Relaxed structures: CoPdSi2

Biaxial strain was applied to CoPdSi2 in the (001) plane. Positive strain is tensile. The atoms and the rest of the lattice relaxed, so that the only stress is the imposed one.

CoPdSi2 (P21), -0.5% biaxial strain in the (001) plane, relaxed in PBE (VASP):
{"group": "P2_1", "cell": {"a": 4.617, "b": 4.64, "c": 4.685, "beta": 91.82}, "sites": [["Co", "2a", 0.3473, 0.6551, 0.6003], ["Pd", "2a", 0.1477, 0.3552, 0.0967], ["Si", "2a", 0.1681, 0.1483, 0.5796], ["Si", "2a", 0.3623, 0.8414, 0.1155]]}

CoPdSi2 (P21), +0.5% biaxial strain in the (001) plane, relaxed in PBE (VASP):
{"group": "P2_1", "cell": {"a": 4.624, "b": 4.687, "c": 4.664, "beta": 91.87}, "sites": [["Co", "2a", 0.3963, 0.3441, 0.6521], ["Pd", "2a", 0.0982, 0.1434, 0.1473], ["Si", "2a", 0.1136, 0.659, 0.362], ["Si", "2a", 0.4186, 0.8534, 0.8287]]}

CoPdSi2 (P21), +1% biaxial strain in the (001) plane, relaxed in PBE (VASP):
{"group": "P2_1", "cell": {"a": 4.596, "b": 4.71, "c": 4.687, "beta": 91.86}, "sites": [["Co", "2a", 0.3947, 0.3438, 0.6514], ["Pd", "2a", 0.0993, 0.1426, 0.1468], ["Si", "2a", 0.1128, 0.6593, 0.362], ["Si", "2a", 0.4175, 0.8543, 0.827]]}

CoPdSi2 (P21), +1% biaxial strain in the (001) plane, other dimensions held, relaxed in PBE (VASP):
{"group": "P2_1", "cell": {"a": 4.653, "b": 4.71, "c": 4.687, "beta": 91.87}, "sites": [["Co", "2a", 0.3955, 0.3451, 0.6504], ["Pd", "2a", 0.0994, 0.1423, 0.1461], ["Si", "2a", 0.113, 0.6595, 0.3623], ["Si", "2a", 0.4188, 0.8531, 0.828]]}
